Relaxed structures: PbSi7

Films of PbSi7 with (11-20) faces were cut to different thicknesses. Each has the bulk's composition, and bare surfaces. The in-plane lattice was held at the bulk's, and all atoms relaxed.

The (11-20) surface of PbSi7 (R3m), 3.9 Å film, relaxed in PBEsol:
16
Lattice="13.2402 -0.0015 0 -1.1739 6.7291 0 0 0 14.9713" pbc="T T F"
Pb 3.872 3.477 6.028
Si 3.436 6.316 6.003
Si 11.644 1.297 6.618
Si 2.412 0.071 6.885
Si 6.592 0.56 6.923
Si 0.697 1.553 7.378
Si 9.488 6.107 7.435
Si 7.696 2.485 7.459
Si 10.075 2.742 7.536
Si 7.109 5.849 7.512
Si 0.11 4.918 7.593
Si 6.005 3.924 8.048
Si 1.825 3.435 8.086
Si 11.057 4.661 8.353
Pb 4.459 0.113 8.943
Si 4.023 2.951 8.968

The (11-20) surface of PbSi7 (R3m), 9.9 Å film, relaxed in PBEsol:
40
Lattice="13.2402 -0.0015 0 -1.1739 6.7291 0 0 0 20.8853" pbc="T T F"
Si 2.545 6.704 5.716
Si 11.159 0.599 6.3
Si 7.03 4.961 6.281
Pb 4.265 4.674 6.36
Si 0.653 6.046 6.906
Si 0.091 0.853 7.125
Si 10.225 2.599 7.131
Si 7.973 2.988 7.105
Si 3.437 2.858 8.144
Pb 4.83 0.603 8.215
Si 7.485 1.201 8.497
Si 1.157 2.429 8.477
Si 10.971 4.262 8.547
Si 0.061 4.51 8.529
Si 7.457 5.822 8.468
Si 9.805 6.333 8.495
Si 11.518 0.836 10.443
Si 0.615 1.187 10.443
Si 8.005 2.538 10.443
Si 10.355 2.924 10.443
Pb 4.248 3.959 10.443
Si 6.877 4.636 10.443
Si 0.557 5.819 10.443
Si 2.84 6.184 10.443
Si 10.971 4.262 12.339
Si 7.485 1.201 12.388
Si 1.157 2.429 12.408
Si 0.061 4.51 12.356
Si 7.457 5.822 12.418
Si 9.805 6.333 12.39
Pb 4.83 0.603 12.67
Si 3.437 2.858 12.741
Si 0.091 0.853 13.76
Si 10.225 2.599 13.754
Si 7.973 2.988 13.78
Si 0.653 6.046 13.98
Pb 4.265 4.674 14.525
Si 11.159 0.599 14.585
Si 7.03 4.961 14.604
Si 2.545 6.704 15.169
